Relaxed structures: SrO

In SrO, a fraction x of the Sr atoms was replaced by Mg. Every composition used one cell of 8 atoms with 4 of these sites, and the atoms and the lattice relaxed.

Sr3MgO4 (Pm-3m), unstable to distortion according to a learned potential, relaxed in PBE (SIESTA):
{"group": "Pm-3m", "cell": {"a": 5.058}, "sites": [["Mg", "1b", 0.5, 0.5, 0.5], ["O", "1a", 0, 0, 0], ["O", "3c", 0, 0.5, 0.5], ["Sr", "3d", 0, 0, 0.5]]}

SrMgO2 (P4/mmm), relaxed in PBEsol (VASP):
{"group": "P4/mmm", "cell": {"a": 3.404, "c": 4.787}, "sites": [["Mg", "1b", 0, 0, 0.5], ["O", "1a", 0, 0, 0], ["O", "1d", 0.5, 0.5, 0.5], ["Sr", "1c", 0.5, 0.5, 0]]}

SrMgO2 (P4/mmm), relaxed in LDA (Quantum ESPRESSO):
{"group": "P4/mmm", "cell": {"a": 3.363, "c": 4.729}, "sites": [["Mg", "1b", 0, 0, 0.5], ["O", "1a", 0, 0, 0], ["O", "1d", 0.5, 0.5, 0.5], ["Sr", "1c", 0.5, 0.5, 0]]}

SrMgO2 (P4/mmm), relaxed in PBE (SIESTA):
{"group": "P4/mmm", "cell": {"a": 3.453, "c": 4.86}, "sites": [["Mg", "1b", 0, 0, 0.5], ["O", "1a", 0, 0, 0], ["O", "1d", 0.5, 0.5, 0.5], ["Sr", "1c", 0.5, 0.5, 0]]}

SrMg3O4 (Pm-3m), unstable to distortion according to a learned potential, relaxed in PBEsol (VASP):
{"group": "Pm-3m", "cell": {"a": 4.565}, "sites": [["Mg", "3c", 0, 0.5, 0.5], ["O", "1b", 0.5, 0.5, 0.5], ["O", "3d", 0, 0, 0.5], ["Sr", "1a", 0, 0, 0]]}

SrMg3O4 (Pm-3m), unstable to distortion according to a learned potential, relaxed in LDA (Quantum ESPRESSO):
{"group": "Pm-3m", "cell": {"a": 4.512}, "sites": [["Mg", "3c", 0, 0.5, 0.5], ["O", "1b", 0.5, 0.5, 0.5], ["O", "3d", 0, 0, 0.5], ["Sr", "1a", 0, 0, 0]]}

SrMg3O4 (Pm-3m), unstable to distortion according to a learned potential, relaxed in PBE (SIESTA):
{"group": "Pm-3m", "cell": {"a": 4.633}, "sites": [["Mg", "3c", 0, 0.5, 0.5], ["O", "1b", 0.5, 0.5, 0.5], ["O", "3d", 0, 0, 0.5], ["Sr", "1a", 0, 0, 0]]}

MgO (Fm-3m), relaxed in PBE (SIESTA):
{"group": "Fm-3m", "cell": {"a": 4.281}, "sites": [["Mg", "4b", 0, 0, 0.5], ["O", "4a", 0, 0, 0]]}
